Relaxed structures: ScZr2Rh4Zn

In ScZr2Rh4Zn, every Sc atom was replaced by Ti, Y or Er. Each began in the structure of ScZr2Rh4Zn, and the atoms and the lattice relaxed within its symmetry.

TiZr2Rh4Zn (R-3m), unstable to distortion according to a learned potential, relaxed in PBEsol (VASP):
{"group": "R-3m", "cell": {"a": 4.459, "c": 21.802}, "sites": [["Rh", "6c", 0, 0, 0.1188], ["Rh", "6c", 0, 0, 0.3699], ["Ti", "3a", 0, 0, 0], ["Zn", "3b", 0, 0, 0.5], ["Zr", "6c", 0, 0, 0.2447]]}

YZr2Rh4Zn (R-3m), relaxed in PBEsol (VASP):
{"group": "R-3m", "cell": {"a": 4.528, "c": 22.629}, "sites": [["Rh", "6c", 0, 0, 0.1251], ["Rh", "6c", 0, 0, 0.3793], ["Y", "3a", 0, 0, 0], ["Zn", "3b", 0, 0, 0.5], ["Zr", "6c", 0, 0, 0.2421]]}

YZr2Rh4Zn (R-3m), held on the lattice of ScZr2Rh4Zn, relaxed in r2SCAN (VASP):
{"group": "R-3m", "cell": {"a": 4.514, "c": 22.187}, "sites": [["Rh", "6c", 0, 0, 0.1251], ["Rh", "6c", 0, 0, 0.3784], ["Y", "3a", 0, 0, 0], ["Zn", "3b", 0, 0, 0.5], ["Zr", "6c", 0, 0, 0.2425]]}

YZr2Rh4Zn (R-3m), held on the lattice of ScZr2Rh4Zn, relaxed in PBEsol (VASP):
{"group": "R-3m", "cell": {"a": 4.482, "c": 22.015}, "sites": [["Rh", "6c", 0, 0, 0.125], ["Rh", "6c", 0, 0, 0.3781], ["Y", "3a", 0, 0, 0], ["Zn", "3b", 0, 0, 0.5], ["Zr", "6c", 0, 0, 0.2428]]}
